Crystal record: V6CN2 (P312)

This crystal was derived from Ta6CN2 (P312; itself made from Ta2N by substitution) by replacing Ta by V.

PBEsol: plane-wave DFT (Quantum ESPRESSO), gave the structure
PET-MAD-S 1.6: machine-learned potential, relaxed for itself

Computing times, on virtual CPUs of a shared server
Method | k-points | One run
PBEsol (Quantum ESPRESSO) | 7×7×7 | 1.9 min on 4 CPUs
r2SCAN (VASP) | 7×7×7 | not given
PET-MAD-S 1.6 | n/a | under 1 s on 1 CPU
One run is the wall time to compute the 9-atom cell from scratch, at fixed geometry with those k-points, plus any analysis of its bands, orbitals and charges, which differs between methods.

The density of states is a broadened average over interpolated bands, and can be 20% or more from the value at the Fermi level itself. The formation energy's elemental references include diamond-cubic C.

data_V6CN2
_symmetry_space_group_name_H-M 'P312'
_symmetry_Int_Tables_number 149
_cell_length_a 4.886
_cell_length_b 4.886
_cell_length_c 4.477
_cell_angle_alpha 90
_cell_angle_beta 90
_cell_angle_gamma 120
loop_
_atom_site_label
_atom_site_fract_x
_atom_site_fract_y
_atom_site_fract_z
C1 0.3333 0.6667 0.5
N1 0.6667 0.3333 0.5
N2 0 0 0
V1 0.6644 0.0034 0.2453

Property | Method and value
Formation energy (eV/atom) | PBEsol gives −0.962, PET-MAD-S 1.6 gives −0.955
Volume per atom (Å³) | PBEsol gives 10.28, PET-MAD-S 1.6 gives 10.46
Bulk modulus (GPa) | PET-MAD-S 1.6 gives 252
Density of states at E_F (states/eV per atom) | PBEsol gives 0.51

It has no band gap in PBEsol, and the states at the Fermi level are mainly V d.

At 0 K, PET-MAD-S 1.6 finds no imaginary vibration in a supercell of 72 atoms.